Relaxed structures: CoPdGeSi

Films of CoPdGeSi with (110) faces were cut to different thicknesses. Each has the bulk's composition, and bare surfaces. Indices refer to the conventional cell of the ordered crystal (Pmm2). On the tetragonal axes of the simpler crystal in which Si and Ge aren't told apart, (110) is of the type {110}. The in-plane lattice was held at the bulk's, and all atoms relaxed.

CoPdGeSi (P4mm), relaxed in PBE (VASP):
{"group": "P4mm", "cell": {"a": 3.279, "c": 5.097}, "sites": [["Co", "1a", 0, 0, 0.6821], ["Ge", "1a", 0, 0, 0.1444], ["Pd", "1b", 0.5, 0.5, 0.3469], ["Si", "1b", 0.5, 0.5, 0.8267]]}

The (110) surface of CoPdGeSi (P4mm), 4.6 Å film, relaxed in PBE (VASP):
8
Lattice="5.0973 0 0 0 4.6377 0 0 0 15.3188" pbc="T T F"
Pd 3.381 0.051 6.393
Ge 4.316 2.369 6.441
Si 0.855 0.051 6.549
Co 1.643 2.37 6.697
Co 1.643 0.05 8.621
Si 0.855 2.369 8.77
Ge 4.316 0.05 8.878
Pd 3.381 2.369 8.925

The (110) surface of CoPdGeSi (P4mm), 7.0 Å film, relaxed in PBE (VASP):
12
Lattice="5.0973 0 0 0 4.6377 0 0 0 17.6377" pbc="T T F"
Pd 3.361 0.06 6.432
Ge 4.348 2.379 6.352
Si 0.892 0.059 6.609
Co 1.631 2.378 6.76
Co 1.632 0.067 8.819
Ge 4.296 0.067 8.819
Si 0.802 2.386 8.819
Pd 3.391 2.386 8.819
Co 1.631 2.395 10.878
Si 0.892 0.076 11.028
Pd 3.361 0.075 11.206
Ge 4.348 2.393 11.286

The (110) surface of CoPdGeSi (P4mm), 9.3 Å film, relaxed in PBE (VASP):
16
Lattice="5.0973 0 0 0 4.6377 0 0 0 19.9565" pbc="T T F"
Pd 3.361 0.022 6.365
Ge 4.332 2.337 6.411
Si 0.919 0.024 6.604
Co 1.643 2.344 6.767
Ge 4.315 4.604 8.703
Co 1.607 4.56 8.848
Si 0.846 2.273 8.866
Pd 3.367 2.283 8.896
Si 0.846 0.214 11.091
Pd 3.367 0.204 11.061
Co 1.607 2.565 11.108
Ge 4.315 2.52 11.253
Co 1.643 0.143 13.19
Si 0.919 2.463 13.353
Ge 4.332 0.15 13.545
Pd 3.361 2.465 13.592
